Relaxed structures: YAlO3

The amount of P in YAlO3 was varied, by putting it in place of one O atom (4-fold site) in cells of 40 and 20 atoms. In each cell the atoms and the lattice relaxed.

YAlO3 (Pnma), relaxed in vdW-DF3-opt2 (Quantum ESPRESSO):
{"group": "Pnma", "cell": {"a": 5.356, "b": 7.402, "c": 5.189}, "sites": [["Al", "4a", 0, 0, 0], ["O", "4c", 0.0232, 0.75, 0.0872], ["O", "8d", 0.205, 0.5459, 0.7043], ["Y", "4c", 0.0554, 0.25, 0.487]]}

P substituting for O (4-fold site) in YAlO3 (Pnma), 4.17% P, spin-polarized, relaxed in r2SCAN (our DFT code):
40
Lattice="-5.3968 0 -5.2808 5.2931 0 -5.1743 -0.0518 -7.61 -5.2276" pbc="T T T"
O -1.238 -7.287 -14.15
Y 0.067 -5.707 -13.181
O -0.251 -5.707 -10.947
Al -0.102 -3.801 -10.466
Al -0.11 -0.064 -10.473
Y -2.526 -5.707 -10.4
Y 2.932 -5.707 -10.024
O 0.021 -1.935 -9.989
O -3.882 -7.4 -9.471
O -3.882 -4.015 -9.471
O 1.457 -7.251 -9.342
O 1.457 -4.164 -9.342
O -1.2 -7.304 -8.962
O -1.2 -4.111 -8.962
O 4.158 -4.128 -8.869
O 2.708 -1.983 -8.293
O -2.637 -1.822 -8.346
Y 0.177 -5.707 -7.872
Al -2.815 -3.569 -7.932
Al 2.53 -0.236 -7.878
Al 2.572 -3.794 -7.787
Y -0.353 -1.909 -7.773
Al -2.773 -0.011 -7.84
P -2.663 -5.707 -7.374
O 2.492 -5.707 -7.41
O 1.029 -3.469 -6.769
O -4.313 -3.345 -6.797
O 1.032 -0.46 -6.744
O 3.701 -3.492 -6.285
O -1.573 -3.272 -6.336
O 3.772 -0.533 -6.283
O -1.644 -0.313 -6.338
O -0.108 -5.707 -5.59
Y -3.018 -1.88 -5.341
Y 2.327 -1.925 -5.288
Al -0.058 -3.741 -5.246
Al -0.05 -0.004 -5.238
O 0.073 -1.87 -4.761
Y -0.301 -1.896 -2.545
O 1.081 -0.336 -1.541

P substituting for O (4-fold site) in YAlO3 (Pnma), 4.17% P, spin-polarized, relaxed in PBEsol (our DFT code):
40
Lattice="-5.3933 0 -5.2579 5.295 0 -5.1573 -0.0492 -7.5925 -5.2076" pbc="T T T"
O -1.224 -7.257 -14.083
Y 0.117 -5.694 -13.151
O -0.248 -5.694 -10.928
Al -0.094 -7.591 -10.428
Al -0.094 -3.798 -10.428
Al -0.111 -0.061 -10.433
Y -2.501 -5.694 -10.35
Y 2.943 -5.694 -9.985
O 0.031 -1.931 -9.936
O -3.873 -7.367 -9.437
O -3.873 -4.022 -9.437
O 1.465 -7.222 -9.311
O 1.465 -4.167 -9.311
O -1.19 -7.273 -8.921
O -1.19 -4.116 -8.921
O 4.169 -4.131 -8.825
O 2.72 -1.982 -8.28
O -2.625 -1.814 -8.33
Al -2.811 -3.559 -7.899
Y 0.189 -5.694 -7.841
Al 2.574 -3.792 -7.757
Al 2.533 -0.237 -7.848
Al -2.771 -0.004 -7.807
Y -0.364 -1.899 -7.736
O 2.479 -5.694 -7.364
P -2.623 -5.694 -7.349
O -4.315 -3.332 -6.774
O 1.022 -3.447 -6.749
O 1.029 -0.464 -6.724
O 3.695 -3.473 -6.252
O -1.582 -3.256 -6.308
O 3.762 -0.54 -6.258
O -1.649 -0.323 -6.302
O -0.111 -5.694 -5.572
Y -3.03 -1.871 -5.325
Y 2.314 -1.925 -5.274
Al -0.062 -3.735 -5.226
O 0.08 -1.866 -4.728
Y -0.315 -1.898 -2.528
O 1.071 -0.349 -1.542

P substituting for O (4-fold site) in YAlO3 (Pnma), 4.17% P, spin-polarized, relaxed in r2SCAN+rVV10 (our DFT code):
40
Lattice="-5.3794 0 -5.2681 5.2792 0 -5.1651 -0.0501 -7.5931 -5.2166" pbc="T T T"
O -1.23 -7.273 -14.12
Y 0.069 -5.695 -13.148
O -0.245 -5.695 -10.916
Al -0.107 -0.063 -10.451
Y -2.523 -5.695 -10.378
Al -0.099 -3.793 -10.444
Y 2.925 -5.695 -10.009
O 0.02 -1.93 -9.972
O -3.868 -7.386 -9.448
O -3.868 -4.003 -9.448
O 1.455 -7.237 -9.324
O 1.455 -4.153 -9.324
O -1.194 -7.293 -8.941
O -1.194 -4.096 -8.941
O 4.149 -4.117 -8.852
O 2.699 -1.981 -8.273
O -2.63 -1.816 -8.325
Y 0.179 -5.695 -7.857
Al -2.803 -3.56 -7.912
Al 2.526 -0.236 -7.86
Al 2.568 -3.788 -7.772
Y -0.346 -1.905 -7.759
Al -2.761 -0.009 -7.824
P -2.647 -5.695 -7.363
O 2.492 -5.695 -7.398
O 1.029 -3.466 -6.755
O -4.299 -3.341 -6.782
O 1.03 -0.456 -6.73
O 3.693 -3.487 -6.272
O -1.568 -3.269 -6.323
O 3.761 -0.527 -6.271
O -1.636 -0.31 -6.323
O -0.099 -5.695 -5.575
Y -3.005 -1.875 -5.327
Y 2.324 -1.922 -5.276
Al -0.057 -3.734 -5.235
Al -0.049 -0.003 -5.228
O 0.07 -1.867 -4.756
Y -0.296 -1.891 -2.543
O 1.079 -0.331 -1.539

P substituting for O (4-fold site) in YAlO3 (Pnma), 4.17% P, spin-polarized, relaxed in HSE06 (our DFT code):
40
Lattice="-5.4 0 -5.2698 5.2927 0 -5.1598 -0.0537 -7.5921 -5.2148" pbc="T T T"
O -1.241 -7.262 -14.109
Y 0.082 -5.694 -13.163
O -0.257 -5.694 -10.937
Y -2.513 -5.694 -10.373
Al -0.104 -3.793 -10.44
Al -0.116 -0.064 -10.448
Y 2.936 -5.694 -9.985
O 0.026 -1.929 -9.955
O -3.885 -7.371 -9.451
O -3.885 -4.018 -9.451
O 1.457 -7.227 -9.319
O 1.457 -4.161 -9.319
O -1.2 -7.276 -8.94
O -1.2 -4.112 -8.94
O 4.159 -4.126 -8.839
O 2.712 -1.978 -8.282
O -2.634 -1.818 -8.337
Y 0.181 -5.694 -7.852
Al -2.821 -3.559 -7.917
Al 2.525 -0.237 -7.862
Al 2.568 -3.785 -7.765
Al -2.778 -0.011 -7.82
Y -0.366 -1.904 -7.749
O 2.479 -5.694 -7.383
P -2.654 -5.694 -7.349
O 1.023 -3.454 -6.755
O -4.32 -3.333 -6.787
O 1.026 -0.463 -6.732
O 3.694 -3.476 -6.264
O -1.579 -3.259 -6.319
O 3.767 -0.537 -6.264
O -1.653 -0.32 -6.319
O -0.121 -5.694 -5.58
Y -3.03 -1.875 -5.334
Y 2.316 -1.921 -5.279
Al -0.062 -3.732 -5.233
Al -0.051 -0.003 -5.225
O 0.08 -1.867 -4.741
Y -0.313 -1.892 -2.534
O 1.076 -0.342 -1.54

P substituting for O (4-fold site) in YAlO3 (Pnma), 4.17% P, spin-polarized, relaxed in HISS (our DFT code):
40
Lattice="-5.3862 0 -5.2571 5.279 0 -5.1472 -0.0536 -7.5594 -5.2021" pbc="T T T"
O -1.237 -7.239 -14.073
Y 0.081 -5.67 -13.13
O -0.255 -5.67 -10.904
Y -2.507 -5.67 -10.354
Al -0.106 -3.776 -10.415
Al -0.115 -0.064 -10.423
Y 2.93 -5.67 -9.956
O 0.024 -1.919 -9.94
O -3.875 -7.34 -9.427
O -3.875 -3.999 -9.427
O 1.453 -7.203 -9.298
O 1.453 -4.136 -9.298
O -1.196 -7.252 -8.918
O -1.196 -4.087 -8.918
O 4.149 -4.1 -8.816
O 2.701 -1.968 -8.254
O -2.631 -1.812 -8.309
Al -2.814 -3.546 -7.898
Y 0.182 -5.67 -7.834
Al 2.518 -0.233 -7.843
Al -2.771 -0.013 -7.8
Al 2.562 -3.766 -7.745
Y -0.366 -1.898 -7.735
O 2.478 -5.67 -7.376
P -2.652 -5.67 -7.324
O -4.31 -3.323 -6.773
O 1.021 -3.447 -6.738
O 1.023 -0.456 -6.718
O -1.574 -3.251 -6.302
O -1.65 -0.313 -6.303
O 3.683 -3.466 -6.248
O 3.759 -0.529 -6.247
O -0.121 -5.67 -5.56
Y -3.022 -1.87 -5.318
Y 2.31 -1.909 -5.263
Al -0.061 -3.716 -5.221
Al -0.053 -0.004 -5.213
O 0.078 -1.861 -4.738
Y -0.312 -1.882 -2.533
O 1.075 -0.332 -1.536

P substituting for O (4-fold site) in YAlO3 (Pnma), 8.33% P, relaxed in r2SCAN (our DFT code):
20
Lattice="0.0282 0 5.2682 5.3362 0 0.0295 0 7.9006 0" pbc="T T T"
Y 2.929 1.975 0.465
O 0.144 5.925 0.481
O 1.558 0.262 1.071
O 1.558 3.688 1.071
O 4.251 0.278 1.51
O 4.251 3.672 1.51
O 2.8 5.925 2.113
Y 0.061 1.975 2.623
Al 2.638 4.189 2.61
Al 2.638 7.662 2.61
Y 5.108 5.925 2.729
P 2.677 1.975 3.183
O 1.148 4.455 3.74
O 1.148 7.396 3.74
O 3.866 4.48 4.123
O 3.866 7.371 4.123
O 5.21 1.975 4.849
Y 2.434 5.925 5.16
Al 5.362 4.054 5.281
Al 5.362 7.797 5.281

P substituting for O (4-fold site) in YAlO3 (Pnma), 8.33% P, relaxed in PBEsol (our DFT code):
20
Lattice="0.0294 0 5.254 5.3254 0 0.0307 0 7.8819 0" pbc="T T T"
Y 2.929 1.97 0.476
O 0.151 5.911 0.493
O 1.552 0.284 1.072
O 1.552 3.657 1.072
O 4.245 0.292 1.514
O 4.245 3.649 1.514
O 2.803 5.911 2.089
Y 0.079 1.97 2.607
Al 2.634 4.176 2.601
Al 2.634 7.647 2.601
Y 5.091 5.911 2.727
P 2.689 1.97 3.189
O 1.141 4.451 3.727
O 1.141 7.372 3.727
O 3.852 4.479 4.116
O 3.852 7.344 4.116
O 5.193 1.97 4.824
Y 2.419 5.911 5.138
Al 5.35 4.036 5.265
Al 5.35 7.787 5.265

P substituting for O (4-fold site) in YAlO3 (Pnma), 8.33% P, relaxed in vdW-DF3-opt2 (Quantum ESPRESSO):
20
Lattice="0.0291 0 5.2818 5.3583 0 0.0304 0 7.9094 0" pbc="T T T"
Y 2.954 1.977 0.475
O 0.153 5.932 0.495
O 1.568 0.281 1.069
O 1.568 3.673 1.069
O 4.277 0.291 1.526
O 4.277 3.664 1.526
O 2.821 5.932 2.101
Y 0.081 1.977 2.622
Al 2.646 4.188 2.616
Al 2.646 7.676 2.616
Y 5.116 5.932 2.738
P 2.701 1.977 3.206
O 1.141 4.462 3.74
O 1.141 7.402 3.74
O 3.871 4.491 4.144
O 3.871 7.373 4.144
O 5.228 1.977 4.853
Y 2.432 5.932 5.169
Al 5.383 4.049 5.292
Al 5.383 7.815 5.292

P substituting for O (4-fold site) in YAlO3 (Pnma), 8.33% P, relaxed in r2SCAN+rVV10 (our DFT code):
20
Lattice="0.0277 0 5.2574 5.3227 0 0.0291 0 7.876 0" pbc="T T T"
Y 2.921 1.969 0.463
O 0.14 5.907 0.475
O 1.553 0.261 1.07
O 1.553 3.677 1.07
O 4.24 0.273 1.509
O 4.24 3.665 1.509
O 2.789 5.907 2.111
Y 0.068 1.969 2.616
Al 2.632 4.175 2.605
Al 2.632 7.639 2.605
Y 5.096 5.907 2.718
P 2.677 1.969 3.177
O 1.142 4.435 3.73
O 1.142 7.379 3.73
O 3.853 4.463 4.116
O 3.853 7.351 4.116
O 5.202 1.969 4.845
Y 2.428 5.907 5.151
Al 5.348 4.038 5.267
Al 5.348 7.776 5.267
